Relaxed structures: CdS

Biaxial strain was applied to CdS in the (111) plane. Positive strain is tensile. The atoms and the rest of the lattice relaxed, so that the only stress is the imposed one.

CdS (F-43m), +1% biaxial strain in the (111) plane, relaxed in r2SCAN (VASP):
{"group": "R3m", "cell": {"a": 4.202, "c": 10.097}, "sites": [["Cd", "3a", 0, 0, 0.0014], ["S", "3a", 0, 0, 0.7486]]}

CdS (F-43m), +1% biaxial strain in the (111) plane, relaxed in WC (Quantum ESPRESSO):
{"group": "R3m", "cell": {"a": 4.17, "c": 10.02}, "sites": [["Cd", "3a", 0, 0, 0.9986], ["S", "3a", 0, 0, 0.2514]]}

CdS (F-43m), +2% biaxial strain in the (111) plane, relaxed in r2SCAN (VASP):
{"group": "R3m", "cell": {"a": 4.244, "c": 10.005}, "sites": [["Cd", "3a", 0, 0, 0.9972], ["S", "3a", 0, 0, 0.2528]]}

CdS (F-43m), +2% biaxial strain in the (111) plane, relaxed in WC (Quantum ESPRESSO):
{"group": "R3m", "cell": {"a": 4.211, "c": 9.929}, "sites": [["Cd", "3a", 0, 0, 0.0028], ["S", "3a", 0, 0, 0.7472]]}

CdS (F-43m), +3% biaxial strain in the (111) plane, relaxed in r2SCAN (VASP):
{"group": "R3m", "cell": {"a": 4.285, "c": 9.916}, "sites": [["Cd", "3a", 0, 0, 0.0041], ["S", "3a", 0, 0, 0.7459]]}

CdS (F-43m), +3% biaxial strain in the (111) plane, relaxed in PBEsol (VASP):
{"group": "R3m", "cell": {"a": 4.248, "c": 9.832}, "sites": [["Cd", "3a", 0, 0, 0.0041], ["S", "3a", 0, 0, 0.7459]]}

CdS (F-43m), +3% biaxial strain in the (111) plane, relaxed in WC (Quantum ESPRESSO):
{"group": "R3m", "cell": {"a": 4.253, "c": 9.84}, "sites": [["Cd", "3a", 0, 0, 0.0041], ["S", "3a", 0, 0, 0.7459]]}

CdS (F-43m), +3% biaxial strain in the (111) plane, other dimensions held, relaxed in r2SCAN (VASP):
{"group": "R3m", "cell": {"a": 4.285, "c": 10.191}, "sites": [["Cd", "3a", 0, 0, 0.0019], ["S", "3a", 0, 0, 0.7481]]}

CdS (F-43m), +3% biaxial strain in the (111) plane, other dimensions held, relaxed in PBEsol (VASP):
{"group": "R3m", "cell": {"a": 4.248, "c": 10.103}, "sites": [["Cd", "3a", 0, 0, 0.0019], ["S", "3a", 0, 0, 0.7481]]}

CdS (F-43m), +3% biaxial strain in the (111) plane, other dimensions held, relaxed in WC (Quantum ESPRESSO):
{"group": "R3m", "cell": {"a": 4.253, "c": 10.113}, "sites": [["Cd", "3a", 0, 0, 0.0019], ["S", "3a", 0, 0, 0.7481]]}
